Relaxed structures: HgO

Biaxial strain was applied to HgO in the (010) plane. Positive strain is tensile. The atoms and the rest of the lattice relaxed, so that the only stress is the imposed one.

HgO (Pnma), -0.8% biaxial strain in the (010) plane, relaxed in HSE06+D3 (VASP):
{"group": "Pnma", "cell": {"a": 6.599, "b": 5.767, "c": 3.595}, "sites": [["Hg", "4c", 0.1163, 0.75, 0.7556], ["O", "4c", 0.1362, 0.25, 0.9212]]}

HgO (Pnma), -0.8% biaxial strain in the (010) plane, relaxed in rev-vdW-DF2 (VASP):
{"group": "Pnma", "cell": {"a": 6.671, "b": 5.562, "c": 3.562}, "sites": [["Hg", "4c", 0.1162, 0.75, 0.7527], ["O", "4c", 0.1354, 0.25, 0.9036]]}

HgO (Pnma), -0.8% biaxial strain in the (010) plane, relaxed in r2SCAN+D3(BJ) (VASP):
{"group": "Pnma", "cell": {"a": 6.633, "b": 5.533, "c": 3.507}, "sites": [["Hg", "4c", 0.1162, 0.75, 0.7523], ["O", "4c", 0.1352, 0.25, 0.9023]]}

HgO (Pnma), -0.8% biaxial strain in the (010) plane, relaxed in LDA (SIESTA) (doubtful: it relaxed to a cell whose proportions differ from the given one's by over 8%):
{"group": "Pnma", "cell": {"a": 6.535, "b": 5.096, "c": 3.406}, "sites": [["Hg", "4c", 0.1193, 0.75, 0.7505], ["O", "4c", 0.1319, 0.25, 0.8572]]}

HgO (Pnma), -1.6% biaxial strain in the (010) plane, relaxed in HSE06+D3 (VASP):
{"group": "Pnma", "cell": {"a": 6.546, "b": 5.812, "c": 3.566}, "sites": [["Hg", "4c", 0.1169, 0.75, 0.7554], ["O", "4c", 0.1356, 0.25, 0.9138]]}

HgO (Pnma), -1.6% biaxial strain in the (010) plane, relaxed in rev-vdW-DF2 (VASP):
{"group": "Pnma", "cell": {"a": 6.617, "b": 5.604, "c": 3.533}, "sites": [["Hg", "4c", 0.117, 0.75, 0.7528], ["O", "4c", 0.1346, 0.25, 0.8966]]}

HgO (Pnma), -1.6% biaxial strain in the (010) plane, relaxed in r2SCAN+D3(BJ) (VASP):
{"group": "Pnma", "cell": {"a": 6.58, "b": 5.576, "c": 3.478}, "sites": [["Hg", "4c", 0.1169, 0.75, 0.7524], ["O", "4c", 0.1345, 0.25, 0.8952]]}

HgO (Pnma), -1.6% biaxial strain in the (010) plane, relaxed in LDA (SIESTA) (doubtful: it relaxed to a cell whose proportions differ from the given one's by over 8%):
{"group": "Pnma", "cell": {"a": 6.482, "b": 5.131, "c": 3.379}, "sites": [["Hg", "4c", 0.1195, 0.75, 0.7503], ["O", "4c", 0.1315, 0.25, 0.8519]]}

HgO (Pnma), -2.4% biaxial strain in the (010) plane, relaxed in HSE06+D3 (VASP):
{"group": "Pnma", "cell": {"a": 6.492, "b": 5.86, "c": 3.537}, "sites": [["Hg", "4c", 0.1172, 0.75, 0.7552], ["O", "4c", 0.1351, 0.25, 0.9065]]}

HgO (Pnma), -2.4% biaxial strain in the (010) plane, relaxed in rev-vdW-DF2 (VASP):
{"group": "Pnma", "cell": {"a": 6.563, "b": 5.647, "c": 3.505}, "sites": [["Hg", "4c", 0.1177, 0.75, 0.7527], ["O", "4c", 0.1338, 0.25, 0.8897]]}

HgO (Pnma), -2.4% biaxial strain in the (010) plane, relaxed in r2SCAN+D3(BJ) (VASP):
{"group": "Pnma", "cell": {"a": 6.526, "b": 5.618, "c": 3.45}, "sites": [["Hg", "4c", 0.1176, 0.75, 0.7523], ["O", "4c", 0.1337, 0.25, 0.8882]]}

HgO (Pnma), -2.4% biaxial strain in the (010) plane, relaxed in LDA (SIESTA) (doubtful: it relaxed to a cell whose proportions differ from the given one's by over 8%):
{"group": "Pnma", "cell": {"a": 6.429, "b": 5.166, "c": 3.351}, "sites": [["Hg", "4c", 0.1204, 0.75, 0.7504], ["O", "4c", 0.1307, 0.25, 0.8467]]}

HgO (Pnma), -2.4% biaxial strain in the (010) plane, other dimensions held, relaxed in HSE06+D3 (VASP):
{"group": "Pnma", "cell": {"a": 6.492, "b": 5.71, "c": 3.537}, "sites": [["Hg", "4c", 0.1162, 0.75, 0.7547], ["O", "4c", 0.1361, 0.25, 0.9046]]}

HgO (Pnma), -2.4% biaxial strain in the (010) plane, other dimensions held, relaxed in rev-vdW-DF2 (VASP):
{"group": "Pnma", "cell": {"a": 6.563, "b": 5.519, "c": 3.505}, "sites": [["Hg", "4c", 0.1165, 0.75, 0.7511], ["O", "4c", 0.1346, 0.25, 0.8871]]}

HgO (Pnma), -2.4% biaxial strain in the (010) plane, other dimensions held, relaxed in r2SCAN+D3(BJ) (VASP):
{"group": "Pnma", "cell": {"a": 6.526, "b": 5.491, "c": 3.45}, "sites": [["Hg", "4c", 0.1167, 0.75, 0.7509], ["O", "4c", 0.1342, 0.25, 0.8858]]}

HgO (Pnma), -2.4% biaxial strain in the (010) plane, other dimensions held, relaxed in LDA (SIESTA) (doubtful: it relaxed to a cell whose proportions differ from the given one's by over 8%):
{"group": "Pnma", "cell": {"a": 6.429, "b": 5.058, "c": 3.351}, "sites": [["Hg", "4c", 0.119, 0.75, 0.7484], ["O", "4c", 0.1313, 0.25, 0.8401]]}
